Computed properties of SnPt2S6 (P-3m1)

The starting structure is that of PtS2 (P-3m1), with 1/3 of the Pt replaced by Sn in one ordered arrangement.

Our DFT code relaxed the cell in PBE+D3(BJ), with our DFT code's soft PAW datasets, plane waves to 420 eV, Gaussian smearing of 0.1 eV. That geometry also served for the hybrid HSE06 (VASP). A copy was also relaxed with r2SCAN+rVV10 (our DFT code).

Computing times, on virtual CPUs of a shared Intel Xeon (Granite Rapids) server
Method | k-points | One run
PBE+D3(BJ) (our DFT code) | 10×10×2 | 49 s on 1 CPU
r2SCAN+rVV10 (our DFT code) | 10×10×2 | 75 s on 1 CPU
HSE06 (VASP) | 6×6×1 | not given
One run is the wall time to compute the 9-atom cell from scratch, at fixed geometry with those k-points, plus any analysis of its bands, orbitals and charges, which differs between methods.

Spin-orbit coupling is left out of the properties listed below, though the crystal holds Pt. The formation energy's elemental references include the S8 molecule.

Property | Method and value
Band gap (eV) | PBE+D3(BJ) gives 0.29, HSE06 gives 0.84, r2SCAN+rVV10 gives 0.78
Formation energy (eV/atom) | PBE+D3(BJ) gives −0.488, r2SCAN+rVV10 gives −0.539
Volume per atom (Å³) | PBE+D3(BJ) gives 19.18, r2SCAN+rVV10 gives 20.14
Bulk modulus (GPa) | PBE+D3(BJ) gives 50
Harmonic-mean electron mass (m_e) | r2SCAN+rVV10 gives 0.574
Shear modulus (GPa) | PBE+D3(BJ) gives 33

At 0 K, PBE+D3(BJ) finds no imaginary vibration at the zone centre.

{"space_group": "P-3m1 (No. 164)", "abc_angstrom": [3.605, 3.605, 15.339], "angles": [90, 90, 120], "sites": [["S", "2d", 0.3333, 0.6667, 0.0734], ["S", "2d", 0.3333, 0.6667, 0.4021], ["S", "2d", 0.6667, 0.3333, 0.2292], ["Sn", "1b", 0, 0, 0.5], ["Pt", "2c", 0, 0, 0.1509]]}

Sn has 6 S at 2.57 Å; Pt has 6 S at 2.40 Å.